Computed properties of Mg3ZnSe4 (P-6m2)

This crystal was derived from Mg3ZnO4 (P-6m2; itself made from MgO by substitution) by replacing O by Se.

How was it computed?
We optimised the atoms and lattice with plane-wave PBEsol in VASP, keeping the symmetry. We then ran the hybrid HSE06@PBE (GPAW) and SCAN (GPAW) on the result. For comparison we relaxed it with the machine-learned potential MACE-MPA-0.

Computing times, on virtual CPUs of a shared server
Method | k-points | One run
PBEsol (VASP) | 7×7×3 | not given
SCAN (GPAW) | 7×7×3 | 14 min on 4 CPUs
HSE06@PBE (GPAW) | 4×4×2 | 4.7 min on 4 CPUs
MACE-MPA-0 | n/a | under 1 s on 1 CPU
One run is the wall time to compute the 8-atom cell from scratch, at fixed geometry with those k-points, plus any analysis of its bands, orbitals and charges, which differs between methods.

A machine-learned potential finds that this structure, once disturbed, distorts and gains at least 82 meV per atom.

Where are the atoms?
The crystal is hexagonal, P-6m2 (No. 187), with a = 4.431 Å, c = 11.188 Å. Its sites are Se 2i (2/3, 1/3, 0.2528), 1c (1/3, 2/3, 0), 1d (1/3, 2/3, 1/2); Mg 1e (2/3, 1/3, 0), 2h (1/3, 2/3, 0.2495); Zn 1f (2/3, 1/3, 1/2). Mg has 5 Se at 2.56 to 2.83 Å; Zn has 5 Se at 2.56 to 2.77 Å.

What does the calculation predict?
Property | Method and value
Band gap (eV) | PBEsol gives 0.71, HSE06@PBE gives 1.57, SCAN gives 1.21
Formation energy (eV/atom) | PBEsol gives −0.999, MACE-MPA-0 gives −1.036
Volume per atom (Å³) | PBEsol gives 23.78, MACE-MPA-0 gives 24.73
Bulk modulus (GPa) | PBEsol gives 54, MACE-MPA-0 gives 48
Harmonic-mean electron mass (m_e) | PBEsol gives 0.162
Harmonic-mean hole mass (m_e) | PBEsol gives 0.23

In PBEsol the gap is direct; the valence edge is mainly Se p. Local-orbital PBE+D4 in the program CP2K has no result, as its relaxation didn't settle in 14 steps.

What is known of its stability?
At 0 K, PBEsol finds it unstable, with imaginary vibration at the zone centre (down to 46i cm⁻¹).